Relaxed structures: MgLa2SnO6

In MgLa2SnO6, one La atom in 6 was replaced by Zr, Ba or Hf. All runs used one cell of 30 atoms, in which the atoms and the lattice relaxed.

Zr substituting for La in MgLa2SnO6 (R-3), 1 in 6, spin-polarized, relaxed in r2SCAN (VASP):
30
Lattice="-5.6983 0 0 -2.8491 -4.9348 0 0 0 14.0028" pbc="T T T"
Mg 0 0 0.118
O -2.327 -3.162 1.017
O -4.424 -1.339 1.017
O -1.797 -0.434 1.017
La -5.698 -3.29 1.274
Sn -2.849 -1.645 2.392
O -6.66 -4.681 3.369
O -4.013 -3.427 3.369
O -6.422 -1.762 3.369
Zr 0 0 4.009
Mg -5.698 -3.29 4.596
O -4.426 -4.596 5.718
O -7.465 -3.738 5.718
O -5.203 -1.535 5.718
La -2.849 -1.645 6.053
Sn 0 0 7.076
O -3.32 -3.24 8.086
O -1.232 -1.255 8.086
O -3.995 -0.439 8.086
La -5.698 -3.29 8.442
Mg -2.849 -1.645 9.4
O -5.228 -4.868 10.414
O -7.3 -2.908 10.414
O -4.567 -2.094 10.414
La 0 0 10.791
Sn -5.698 -3.29 11.704
O -6.941 -4.51 12.763
O -4.02 -3.756 12.763
O -6.134 -1.604 12.763
La -2.849 -1.645 13.083

Zr substituting for La in MgLa2SnO6 (R-3), 1 in 6, spin-polarized, relaxed in PBEsol (VASP):
30
Lattice="-5.6832 0 0 -2.8416 -4.9218 0 0 0 14.0048" pbc="T T T"
Mg 0 0 0.126
O -2.301 -3.149 1
O -4.418 -1.355 1
O -1.806 -0.418 1
La -5.683 -3.281 1.302
Sn -2.842 -1.641 2.4
O -6.643 -4.674 3.365
O -3.997 -3.416 3.365
O -6.409 -1.753 3.365
Zr 0 0 4.028
Mg -5.683 -3.281 4.607
O -4.415 -4.6 5.704
O -7.459 -3.72 5.704
O -5.175 -1.524 5.704
La -2.842 -1.641 6.083
Sn 0 0 7.081
O -3.328 -3.218 8.075
O -1.233 -1.273 8.075
O -3.964 -0.431 8.075
La -5.683 -3.281 8.475
Mg -2.842 -1.641 9.41
O -5.195 -4.847 10.404
O -7.284 -2.921 10.404
O -4.571 -2.075 10.404
La 0 0 10.82
Sn -5.683 -3.281 11.714
O -6.925 -4.518 12.757
O -3.992 -3.738 12.757
O -6.133 -1.588 12.757
La -2.842 -1.641 13.108

Ba substituting for La in MgLa2SnO6 (R-3), 1 in 6, spin-polarized, relaxed in r2SCAN (VASP):
30
Lattice="-5.7244 0 0 -2.8622 -4.9575 0 0 0 13.8001" pbc="T T T"
O -2.397 -3.255 1.045
O -4.482 -1.254 1.045
O -1.707 -0.449 1.045
La -5.724 -3.305 1.118
Sn -2.862 -1.652 2.251
Ba 0 0 3.447
O -4.179 -2.668 3.453
O -1.324 -2.285 3.453
O -3.083 -0.004 3.453
Mg -5.724 -3.305 4.643
O -4.555 -4.523 5.849
O -7.364 -3.709 5.849
O -5.254 -1.683 5.849
La -2.862 -1.652 5.753
Sn 0 0 6.935
La -5.724 -3.305 8.04
O -3.331 -3.321 8.093
O -1.183 -1.224 8.093
O -4.073 -0.413 8.093
Mg -2.862 -1.652 9.212
O -5.248 -4.949 10.347
O -7.386 -2.896 10.347
O -4.539 -2.07 10.347
La 0 0 10.342
Sn -5.724 -3.305 11.485
O -6.911 -4.529 12.634
O -4.071 -3.721 12.634
O -6.191 -1.665 12.634
La -2.862 -1.652 12.651
Mg 0 0 13.766

Ba substituting for La in MgLa2SnO6 (R-3), 1 in 6, spin-polarized, relaxed in PBEsol (VASP):
30
Lattice="-5.7185 0 0 -2.8592 -4.9523 0 0 0 13.6917" pbc="T T T"
O -2.372 -3.25 1.028
O -4.487 -1.273 1.028
O -1.718 -0.43 1.028
La -5.718 -3.302 1.147
Sn -2.859 -1.651 2.24
O -4.16 -2.694 3.429
O -1.306 -2.256 3.429
O -3.112 -0.003 3.429
Ba 0 0 3.416
Mg -5.718 -3.302 4.598
La -2.859 -1.651 5.667
O -4.565 -4.534 5.804
O -7.362 -3.684 5.804
O -5.228 -1.686 5.804
Sn 0 0 6.88
La -5.718 -3.302 7.973
O -3.347 -3.322 8.041
O -1.168 -1.238 8.041
O -4.063 -0.392 8.041
Mg -2.859 -1.651 9.137
O -5.226 -4.945 10.262
O -7.388 -2.906 10.262
O -4.541 -2.053 10.262
La 0 0 10.258
Sn -5.718 -3.302 11.399
O -6.9 -4.544 12.532
O -4.051 -3.704 12.532
O -6.204 -1.657 12.532
La -2.859 -1.651 12.56
Mg 0 0 13.659

Hf substituting for La in MgLa2SnO6 (R-3), 1 in 6, spin-polarized, relaxed in r2SCAN (VASP):
30
Lattice="-5.6901 0 0 -2.845 -4.9278 0 0 0 14.0352" pbc="T T T"
Mg 0 0 0.129
O -2.32 -3.152 1.014
O -4.415 -1.342 1.014
O -1.8 -0.433 1.014
La -5.69 -3.285 1.287
Sn -2.845 -1.643 2.401
O -6.681 -4.674 3.377
O -3.992 -3.449 3.377
O -6.397 -1.733 3.377
Hf 0 0 4.062
Mg -5.69 -3.285 4.587
O -4.408 -4.595 5.716
O -7.466 -3.741 5.716
O -5.197 -1.52 5.716
La -2.845 -1.643 6.061
Sn 0 0 7.098
O -3.316 -3.231 8.098
O -1.234 -1.256 8.098
O -3.986 -0.441 8.098
La -5.69 -3.285 8.479
Mg -2.845 -1.643 9.422
O -5.223 -4.86 10.436
O -7.287 -2.902 10.436
O -4.56 -2.093 10.436
La 0 0 10.833
Sn -5.69 -3.285 11.735
O -6.935 -4.501 12.791
O -4.014 -3.755 12.791
O -6.121 -1.599 12.791
La -2.845 -1.643 13.124

Hf substituting for La in MgLa2SnO6 (R-3), 1 in 6, spin-polarized, relaxed in PBEsol (VASP):
30
Lattice="-5.6768 0 0 -2.8384 -4.9163 0 0 0 14.0345" pbc="T T T"
Mg 0 0 0.138
O -2.296 -3.141 1
O -4.411 -1.357 1
O -1.809 -0.418 1
La -5.677 -3.278 1.316
Sn -2.838 -1.639 2.41
O -6.662 -4.667 3.371
O -3.981 -3.436 3.371
O -6.388 -1.73 3.371
Hf 0 0 4.073
Mg -5.677 -3.278 4.598
O -4.399 -4.6 5.702
O -7.461 -3.723 5.702
O -5.17 -1.51 5.702
La -2.838 -1.639 6.09
Sn 0 0 7.101
O -3.324 -3.21 8.084
O -1.235 -1.273 8.084
O -3.957 -0.432 8.084
La -5.677 -3.278 8.508
Mg -2.838 -1.639 9.429
O -5.191 -4.841 10.424
O -7.274 -2.917 10.424
O -4.566 -2.075 10.424
La 0 0 10.859
Sn -5.677 -3.278 11.742
O -6.921 -4.511 12.783
O -3.987 -3.738 12.783
O -6.123 -1.584 12.783
La -2.838 -1.639 13.147
